Relaxed structures: Rh2In3

A uniaxial stress strained Rh2In3 along [0001]. Positive strain is tensile. The atoms and the rest of the lattice relaxed, so that the only stress is the imposed one.

Rh2In3 (P-3m1), relaxed in SCAN+rVV10 (VASP):
{"group": "P-3m1", "cell": {"a": 4.465, "c": 5.445}, "sites": [["In", "1a", 0, 0, 0], ["In", "2d", "1/3", "2/3", 0.6432], ["Rh", "2d", "1/3", "2/3", 0.1456]]}

Rh2In3 (P-3m1), relaxed in HISS (our DFT code):
{"group": "P-3m1", "cell": {"a": 4.454, "c": 5.48}, "sites": [["In", "1a", 0, 0, 0], ["In", "2d", "1/3", "2/3", 0.6481], ["Rh", "2d", "1/3", "2/3", 0.1516]]}

Rh2In3 (P-3m1), -0.8% uniaxial strain along [0001], relaxed in r2SCAN (our DFT code):
{"group": "P-3m1", "cell": {"a": 4.498, "c": 5.45}, "sites": [["In", "1a", 0, 0, 0], ["In", "2d", "1/3", "2/3", 0.6473], ["Rh", "2d", "1/3", "2/3", 0.1501]]}

Rh2In3 (P-3m1), -0.8% uniaxial strain along [0001], relaxed in PBEsol (our DFT code):
{"group": "P-3m1", "cell": {"a": 4.475, "c": 5.42}, "sites": [["In", "1a", 0, 0, 0], ["In", "2d", "1/3", "2/3", 0.6462], ["Rh", "2d", "1/3", "2/3", 0.1484]]}

Rh2In3 (P-3m1), -0.8% uniaxial strain along [0001], relaxed in LDA (VASP):
{"group": "P-3m1", "cell": {"a": 4.438, "c": 5.381}, "sites": [["In", "1a", 0, 0, 0], ["In", "2d", "1/3", "2/3", 0.6463], ["Rh", "2d", "1/3", "2/3", 0.1489]]}

Rh2In3 (P-3m1), -0.8% uniaxial strain along [0001], relaxed in SCAN+rVV10 (VASP):
{"group": "P-3m1", "cell": {"a": 4.474, "c": 5.402}, "sites": [["In", "1a", 0, 0, 0], ["In", "2d", "1/3", "2/3", 0.6438], ["Rh", "2d", "1/3", "2/3", 0.1462]]}

Rh2In3 (P-3m1), -0.8% uniaxial strain along [0001], relaxed in HSE06 (our DFT code):
{"group": "P-3m1", "cell": {"a": 4.485, "c": 5.457}, "sites": [["In", "1a", 0, 0, 0], ["In", "2d", "1/3", "2/3", 0.6475], ["Rh", "2d", "1/3", "2/3", 0.1503]]}

Rh2In3 (P-3m1), -0.8% uniaxial strain along [0001], relaxed in HISS (our DFT code):
{"group": "P-3m1", "cell": {"a": 4.466, "c": 5.436}, "sites": [["In", "1a", 0, 0, 0], ["In", "2d", "1/3", "2/3", 0.6488], ["Rh", "2d", "1/3", "2/3", 0.1517]]}

Rh2In3 (P-3m1), -1.6% uniaxial strain along [0001], relaxed in r2SCAN (our DFT code):
{"group": "P-3m1", "cell": {"a": 4.508, "c": 5.406}, "sites": [["In", "1a", 0, 0, 0], ["In", "2d", "1/3", "2/3", 0.6476], ["Rh", "2d", "1/3", "2/3", 0.1501]]}

Rh2In3 (P-3m1), -1.6% uniaxial strain along [0001], relaxed in PBEsol (our DFT code):
{"group": "P-3m1", "cell": {"a": 4.485, "c": 5.377}, "sites": [["In", "1a", 0, 0, 0], ["In", "2d", "1/3", "2/3", 0.6464], ["Rh", "2d", "1/3", "2/3", 0.1483]]}

Rh2In3 (P-3m1), -1.6% uniaxial strain along [0001], relaxed in LDA (VASP):
{"group": "P-3m1", "cell": {"a": 4.448, "c": 5.337}, "sites": [["In", "1a", 0, 0, 0], ["In", "2d", "1/3", "2/3", 0.6466], ["Rh", "2d", "1/3", "2/3", 0.1489]]}

Rh2In3 (P-3m1), -1.6% uniaxial strain along [0001], relaxed in SCAN+rVV10 (VASP):
{"group": "P-3m1", "cell": {"a": 4.483, "c": 5.359}, "sites": [["In", "1a", 0, 0, 0], ["In", "2d", "1/3", "2/3", 0.6444], ["Rh", "2d", "1/3", "2/3", 0.147]]}

Rh2In3 (P-3m1), -1.6% uniaxial strain along [0001], relaxed in HSE06 (our DFT code):
{"group": "P-3m1", "cell": {"a": 4.497, "c": 5.413}, "sites": [["In", "1a", 0, 0, 0], ["In", "2d", "1/3", "2/3", 0.6481], ["Rh", "2d", "1/3", "2/3", 0.1504]]}

Rh2In3 (P-3m1), -1.6% uniaxial strain along [0001], relaxed in HISS (our DFT code):
{"group": "P-3m1", "cell": {"a": 4.478, "c": 5.393}, "sites": [["In", "1a", 0, 0, 0], ["In", "2d", "1/3", "2/3", 0.6498], ["Rh", "2d", "1/3", "2/3", 0.1522]]}

Rh2In3 (P-3m1), -2.4% uniaxial strain along [0001], relaxed in r2SCAN (our DFT code):
{"group": "P-3m1", "cell": {"a": 4.519, "c": 5.362}, "sites": [["In", "1a", 0, 0, 0], ["In", "2d", "1/3", "2/3", 0.648], ["Rh", "2d", "1/3", "2/3", 0.1501]]}

Rh2In3 (P-3m1), -2.4% uniaxial strain along [0001], relaxed in PBEsol (our DFT code):
{"group": "P-3m1", "cell": {"a": 4.495, "c": 5.333}, "sites": [["In", "1a", 0, 0, 0], ["In", "2d", "1/3", "2/3", 0.6467], ["Rh", "2d", "1/3", "2/3", 0.1483]]}

Rh2In3 (P-3m1), -2.4% uniaxial strain along [0001], relaxed in LDA (VASP):
{"group": "P-3m1", "cell": {"a": 4.459, "c": 5.294}, "sites": [["In", "1a", 0, 0, 0], ["In", "2d", "1/3", "2/3", 0.6469], ["Rh", "2d", "1/3", "2/3", 0.1489]]}

Rh2In3 (P-3m1), -2.4% uniaxial strain along [0001], relaxed in SCAN+rVV10 (VASP):
{"group": "P-3m1", "cell": {"a": 4.492, "c": 5.315}, "sites": [["In", "1a", 0, 0, 0], ["In", "2d", "1/3", "2/3", 0.645], ["Rh", "2d", "1/3", "2/3", 0.1478]]}

Rh2In3 (P-3m1), -2.4% uniaxial strain along [0001], relaxed in HSE06 (our DFT code):
{"group": "P-3m1", "cell": {"a": 4.509, "c": 5.369}, "sites": [["In", "1a", 0, 0, 0], ["In", "2d", "1/3", "2/3", 0.6492], ["Rh", "2d", "1/3", "2/3", 0.1511]]}

Rh2In3 (P-3m1), -2.4% uniaxial strain along [0001], relaxed in HISS (our DFT code):
{"group": "P-3m1", "cell": {"a": 4.49, "c": 5.349}, "sites": [["In", "1a", 0, 0, 0], ["In", "2d", "1/3", "2/3", 0.651], ["Rh", "2d", "1/3", "2/3", 0.153]]}

Rh2In3 (P-3m1), -2.4% uniaxial strain along [0001], other dimensions held, relaxed in r2SCAN (our DFT code):
{"group": "P-3m1", "cell": {"a": 4.488, "c": 5.362}, "sites": [["In", "1a", 0, 0, 0], ["In", "2d", "1/3", "2/3", 0.6474], ["Rh", "2d", "1/3", "2/3", 0.1503]]}

Rh2In3 (P-3m1), -2.4% uniaxial strain along [0001], other dimensions held, relaxed in PBEsol (our DFT code):
{"group": "P-3m1", "cell": {"a": 4.465, "c": 5.333}, "sites": [["In", "1a", 0, 0, 0], ["In", "2d", "1/3", "2/3", 0.6462], ["Rh", "2d", "1/3", "2/3", 0.1485]]}

Rh2In3 (P-3m1), -2.4% uniaxial strain along [0001], other dimensions held, relaxed in LDA (VASP):
{"group": "P-3m1", "cell": {"a": 4.428, "c": 5.294}, "sites": [["In", "1a", 0, 0, 0], ["In", "2d", "1/3", "2/3", 0.6464], ["Rh", "2d", "1/3", "2/3", 0.1491]]}

Rh2In3 (P-3m1), -2.4% uniaxial strain along [0001], other dimensions held, relaxed in SCAN+rVV10 (VASP):
{"group": "P-3m1", "cell": {"a": 4.464, "c": 5.315}, "sites": [["In", "1a", 0, 0, 0], ["In", "2d", "1/3", "2/3", 0.6447], ["Rh", "2d", "1/3", "2/3", 0.1482]]}

Rh2In3 (P-3m1), -2.4% uniaxial strain along [0001], other dimensions held, relaxed in HSE06 (our DFT code):
{"group": "P-3m1", "cell": {"a": 4.474, "c": 5.369}, "sites": [["In", "1a", 0, 0, 0], ["In", "2d", "1/3", "2/3", 0.6479], ["Rh", "2d", "1/3", "2/3", 0.1507]]}

Rh2In3 (P-3m1), -2.4% uniaxial strain along [0001], other dimensions held, relaxed in HISS (our DFT code):
{"group": "P-3m1", "cell": {"a": 4.454, "c": 5.349}, "sites": [["In", "1a", 0, 0, 0], ["In", "2d", "1/3", "2/3", 0.6496], ["Rh", "2d", "1/3", "2/3", 0.1524]]}
